Relaxed structures: Ti2SnPtS8

In Ti2SnPtS8, every Pt atom was replaced by Zr or Hf. Each began in the structure of Ti2SnPtS8, and the atoms and the lattice relaxed within its symmetry.

Ti2SnPtS8 (P3m1), relaxed in rev-vdW-DF2 (VASP):
{"group": "P3m1", "cell": {"a": 3.52, "c": 22.391}, "sites": [["Pt", "1a", 0, 0, 0.2432], ["S", "1b", "1/3", "2/3", 0.0655], ["S", "1b", "1/3", "2/3", 0.2995], ["S", "1b", "1/3", "2/3", 0.5653], ["S", "1b", "1/3", "2/3", 0.8171], ["S", "1c", "2/3", "1/3", 0.1871], ["S", "1c", "2/3", "1/3", 0.4277], ["S", "1c", "2/3", "1/3", 0.6947], ["S", "1c", "2/3", "1/3", 0.9431], ["Sn", "1a", 0, 0, 0.4965], ["Ti", "1a", 0, 0, 0.0043], ["Ti", "1a", 0, 0, 0.756]]}

Ti2SnZrS8 (P3m1), relaxed in rev-vdW-DF2 (VASP):
{"group": "P3m1", "cell": {"a": 3.542, "c": 22.981}, "sites": [["S", "1b", "1/3", "2/3", 0.0555], ["S", "1b", "1/3", "2/3", 0.3107], ["S", "1b", "1/3", "2/3", 0.5702], ["S", "1b", "1/3", "2/3", 0.8144], ["S", "1c", "2/3", "1/3", 0.1791], ["S", "1c", "2/3", "1/3", 0.4369], ["S", "1c", "2/3", "1/3", 0.696], ["S", "1c", "2/3", "1/3", 0.9371], ["Sn", "1a", 0, 0, 0.5036], ["Ti", "1a", 0, 0, 0.7552], ["Ti", "1a", 0, 0, 0.9963], ["Zr", "1a", 0, 0, 0.2449]]}

Ti2SnHfS8 (P3m1), relaxed in r2SCAN+rVV10 (VASP):
{"group": "P3m1", "cell": {"a": 3.538, "c": 23.261}, "sites": [["Hf", "1a", 0, 0, 0.2453], ["S", "1b", "1/3", "2/3", 0.0548], ["S", "1b", "1/3", "2/3", 0.3086], ["S", "1b", "1/3", "2/3", 0.5682], ["S", "1b", "1/3", "2/3", 0.813], ["S", "1c", "2/3", "1/3", 0.182], ["S", "1c", "2/3", "1/3", 0.4386], ["S", "1c", "2/3", "1/3", 0.6965], ["S", "1c", "2/3", "1/3", 0.9383], ["Sn", "1a", 0, 0, 0.5034], ["Ti", "1a", 0, 0, 0.7547], ["Ti", "1a", 0, 0, 0.9966]]}

Ti2SnHfS8 (P3m1), relaxed in rev-vdW-DF2 (VASP):
{"group": "P3m1", "cell": {"a": 3.532, "c": 23.021}, "sites": [["Hf", "1a", 0, 0, 0.2449], ["S", "1b", "1/3", "2/3", 0.0556], ["S", "1b", "1/3", "2/3", 0.3096], ["S", "1b", "1/3", "2/3", 0.5704], ["S", "1b", "1/3", "2/3", 0.8145], ["S", "1c", "2/3", "1/3", 0.1802], ["S", "1c", "2/3", "1/3", 0.437], ["S", "1c", "2/3", "1/3", 0.6959], ["S", "1c", "2/3", "1/3", 0.937], ["Sn", "1a", 0, 0, 0.5037], ["Ti", "1a", 0, 0, 0.7552], ["Ti", "1a", 0, 0, 0.9963]]}
